Relaxed structures: CaSn

In CaSn, every Sn atom was replaced by Si or Ge. Each began in the structure of CaSn, and the atoms and the lattice relaxed within its symmetry.

CaSi (Cmcm), relaxed in LDA (GPAW):
{"group": "Cmcm", "cell": {"a": 4.429, "b": 10.541, "c": 3.834}, "sites": [["Ca", "4c", 0, 0.1395, 0.75], ["Si", "4c", 0, 0.4304, 0.75]]}

CaGe (Cmcm), relaxed in LDA (GPAW):
{"group": "Cmcm", "cell": {"a": 4.442, "b": 10.608, "c": 3.939}, "sites": [["Ca", "4c", 0, 0.1372, 0.75], ["Ge", "4c", 0, 0.4237, 0.75]]}

CaGe (Cmcm), held on the lattice of CaSn, relaxed in PBEsol (VASP):
{"group": "Cmcm", "cell": {"a": 4.742, "b": 11.446, "c": 4.327}, "sites": [["Ca", "4c", 0, 0.1319, 0.75], ["Ge", "4c", 0, 0.4281, 0.75]]}

CaGe (Cmcm), held on the lattice of CaSn, relaxed in LDA (GPAW):
{"group": "Cmcm", "cell": {"a": 4.671, "b": 11.274, "c": 4.274}, "sites": [["Ca", "4c", 0, 0.132, 0.75], ["Ge", "4c", 0, 0.4275, 0.75]]}
